Na4MoN2S2 (P-1)

This crystal was derived from Na4MoN2O2 (P-1) by replacing O by S.

Method
The geometry is from HSE06 (VASP, 520 eV cutoff) under symmetry constraints. Values from r2SCAN (VASP) and the machine-learned potential PET-MAD-S 1.6 follow a separate relaxation.

Computing times, on virtual CPUs of a shared Intel Xeon server
Method | k-points | One run
HSE06 (VASP) | 2×2×2 | not given
r2SCAN (VASP) | 4×4×3 | not given
PET-MAD-S 1.6 | n/a | under 1 s on 1 CPU
PBEsol+DMFT (w2dynamics) | 6×6×4 | 28 min on 8 CPUs
One run is the wall time to compute the 18-atom cell from scratch, at fixed geometry with those k-points, plus any analysis of its bands, orbitals and charges, which differs between methods. Semilocal runs correct the energies, forces and stresses of HSE06 (VASP) for a coarse k-mesh, and a single run's time leaves them out. DMFT's k-points and times are for primitive cells, which can have fewer atoms, and one run covers its bands and all the iterations of its loop.

The cell's proportions changed by 22% as it relaxed. The formation energy's elemental references include the S8 molecule. The HSE06 k-mesh is coarse, which can put its gap about 0.1 eV off.

Structure
The crystal is triclinic (P-1). Its primitive cell in fractional coordinates:
a, b, c = 6.619, 6.89, 10.134 Å; α, β, γ = 75.29°, 69.6°, 58.94°
N 0.2259 0.9626 0.607
N 0.7741 0.0374 0.393
N 0.33 0.4312 0.3739
N 0.67 0.5688 0.6261
S 0.1583 0.5094 0.7801
S 0.8417 0.4906 0.2199
S 0.3477 0.8612 0.9145
S 0.6523 0.1388 0.0855
Na 0.005 0.2839 0.4583
Na 0.995 0.7161 0.5417
Na 0.1049 0.7365 0.1922
Na 0.8951 0.2635 0.8078
Na 0.2432 0.2432 0.0221
Na 0.7568 0.7568 0.9779
Na 0.438 0.1844 0.5982
Na 0.562 0.8156 0.4018
Mo 0.3679 0.7257 0.7191
Mo 0.6321 0.2743 0.2809

Stability
At 0 K, PET-MAD-S 1.6 finds no imaginary vibration in a supercell of 72 atoms.

Properties
Property | HSE06 | r2SCAN | PET-MAD-S 1.6
Band gap (eV) | 3.10 | 2.27 | n/a
Formation energy (eV/atom) | −0.741 | −0.883 | n/a
Volume per atom (Å³) | 20.53 | 20.18 | 20.30
Bulk modulus (GPa) | n/a | n/a | 31

In HSE06 the gap is direct; the valence edge is mainly N p and S p; the conduction edge is mainly Mo d. Dynamical mean-field theory (PBEsol+DMFT in w2dynamics; U = 3.7 eV and J = 0.53 eV on Mo d; a static U of 6 eV on N p and 3 eV on S p) describes the paramagnet at 600 K. Such results depend on U and J, and a gap is typically 0.6 eV off. The paramagnet is an insulator, whose states are 2% Mo d just below the gap and 52% just above. It has a gap of about 2.6 eV and no large unscreened d moment.